Computed properties of TiNb3Mo2C3 (P3m1)

The starting structure is that of Nb2C (P-3m1), with 1/3 of the Nb replaced by Mo and 1/6 of the Nb replaced by Ti in one ordered arrangement.

We optimised the atoms and lattice with plane-wave r2SCAN in VASP, keeping the symmetry. We then ran PBE+D2 (Quantum ESPRESSO) on the result. For comparison we relaxed it with PBE (VASP) and the machine-learned potential MACE-MPA-0.

Computing times, on virtual CPUs of a shared server
Method | k-points | One run
r2SCAN (VASP) | 11×11×2 | not given
r2SCAN (GPAW) | 11×11×2 | 4.8 min on 8 CPUs
PBE (VASP) | 11×11×2 | not given
PBE+D2 (Quantum ESPRESSO) | 11×11×2 | not given
LAK (VASP) | 11×11×2 | not given
MACE-MPA-0 | n/a | under 1 s on 1 CPU
One run is the wall time to compute the 9-atom cell from scratch, at fixed geometry with those k-points, plus any analysis of its bands, orbitals and charges, which differs between methods.

The density of states is a broadened average over interpolated bands, and can be 20% or more from the value at the Fermi level itself. The formation energy's elemental references include diamond-cubic C. The k-mesh alone can make changes of about 3% in the density of states, so its trend here is hardly resolved.

data_TiNb3Mo2C3
_symmetry_space_group_name_H-M 'P3m1'
_symmetry_Int_Tables_number 156
_cell_length_a 3.091
_cell_length_b 3.091
_cell_length_c 14.509
_cell_angle_alpha 90
_cell_angle_beta 90
_cell_angle_gamma 120
loop_
_atom_site_label
_atom_site_fract_x
_atom_site_fract_y
_atom_site_fract_z
C1 0.3333 0.6667 0.9992
C2 0.3333 0.6667 0.6681
C3 0.3333 0.6667 0.33
Ti1 0 0 0.4113
Nb1 0 0 0.7547
Nb2 0.6667 0.3333 0.5819
Nb3 0 0 0.0857
Mo1 0.6667 0.3333 0.92
Mo2 0.6667 0.3333 0.2491

At 0 K, MACE-MPA-0 finds no imaginary vibration in a supercell of 36 atoms.

Formation energy (eV/atom): r2SCAN gives −0.506, PBE gives −0.459, MACE-MPA-0 gives −0.431
Bulk modulus (GPa): MACE-MPA-0 gives 235
Density of states within 0.4 eV of E_F (states/eV per atom): r2SCAN gives 0.49, PBE gives 0.54, PBE+D2 gives 0.53